Relaxed structures: MnWO4

The atoms and the lattice relaxed at zero pressure.

MnWO4 (P2/c), spin-polarized, relaxed in PBE+U (VASP):
{"group": "P2/c", "cell": {"a": 4.882, "b": 5.854, "c": 5.119, "beta": 91.63}, "sites": [["Mn", "2f", 0.5, 0.3291, 0.75], ["O", "4g", 0.2096, 0.1051, 0.9377], ["O", "4g", 0.2533, 0.3698, 0.3928], ["W", "2e", 0, 0.17, 0.25]]}
